Crystal record: Gd2Mn2O7 (Fd-3m)

The starting structure is that of Tm2Mn2O7 (Fd-3m), with Tm replaced by Gd.

Method
VASP relaxed the atoms and the lattice in PBE+U, with PBE PAW potentials (O, Mn_pv, Gd), a 520 eV cutoff, Gaussian smearing of 0.05 eV, U = 3.9 eV on Mn d, U = 6 eV on Gd f and 4×4×4 k-points along the computed cell's own vectors. The spins are collinear and spin–orbit coupling is left out, so no moment has an orbital part. An atom's moment is the part within a sphere round it, so the atoms' moments needn't add up to the cell's. In a test, such moments on V to Ni lay typically 0.2 to 0.4 μB from measured ordered moments. In a test, a search of spin orders like the one below ended with antiparallel spins for three in four known antiferromagnets, and with parallel ones for seven in eight ferromagnets.

Computing times, on virtual CPUs of a shared Intel Xeon server
Method | k-points | Work | Runs | Total CPU time
PBE+U (VASP) | 4×4×4 | 1 cell of 22 atoms, relaxed | 4 | 8.2 h
A total includes any relaxation, mostly from another method's geometry, and further runs for band edges, spin states, other properties or references, whose cells and meshes can differ.

The PBE+U formation energy is against the pure elements, each relaxed by the same method but with no U on Mn. It includes the fitted corrections of Wang et al. (2021) that the Materials Project uses: −0.687 eV for each O and −1.668 eV for each Mn. In a test on known compounds, such values lay typically 0.05 eV per atom from measured enthalpies, and over 0.18 in one case of ten. It doesn't show whether the crystal is stable against other compounds.

Results
Property | Method and value
Net spin moment of the 22-atom cell | PBE+U gives 40.00 μB
Formation energy | PBE+U gives −2.827 eV/atom
Volume | PBE+U gives 11.82 Å³ per atom

In PBE+U the state given has parallel spins, and a gap at the computed k-points. Its spins started with sizes of 5 μB on Mn and 7 μB on Gd. The crystal was first relaxed from a start with parallel spins, and two other patterns of signs were then tried at that geometry. The first state is the one given. The nearest other had antiparallel spins that don't cancel, with a net moment of 26.00 μB for this cell, and lay 3 meV per atom of Gd or Mn above it. So small a difference leaves the true order open. The relaxation kept the symmetry of the atoms and their starting spins. Any distortions of under 0.02 Å were then averaged out.

Structure
The crystal is cubic (Fd-3m). Its 22-atom cell in POSCAR format:
Gd2Mn2O7
1.0
0 5.0658 5.0658
5.0658 0 5.0658
5.0658 5.0658 0
O Mn Gd
14 4 4
Direct
0.797 0.203 0.203
0.047 0.453 0.453
0.203 0.203 0.797
0.797 0.797 0.203
0.5 0.5 0.5
0.797 0.203 0.797
0.203 0.797 0.203
0.453 0.047 0.453
0.047 0.047 0.453
0.453 0.453 0.047
0.75 0.75 0.75
0.047 0.453 0.047
0.203 0.797 0.797
0.453 0.047 0.047
0.125 0.125 0.125
0.625 0.125 0.125
0.125 0.125 0.625
0.125 0.625 0.125
0.625 0.125 0.625
0.625 0.625 0.125
0.125 0.625 0.625
0.625 0.625 0.625

Spin moments in μB, in the same order of atoms:
PBE+U: −0.10 −0.10 −0.10 −0.10 −0.04 −0.10 −0.10 −0.10 −0.10 −0.10 −0.04 −0.10 −0.10 −0.10 3.23 3.23 3.23 3.23 6.84 6.84 6.84 6.84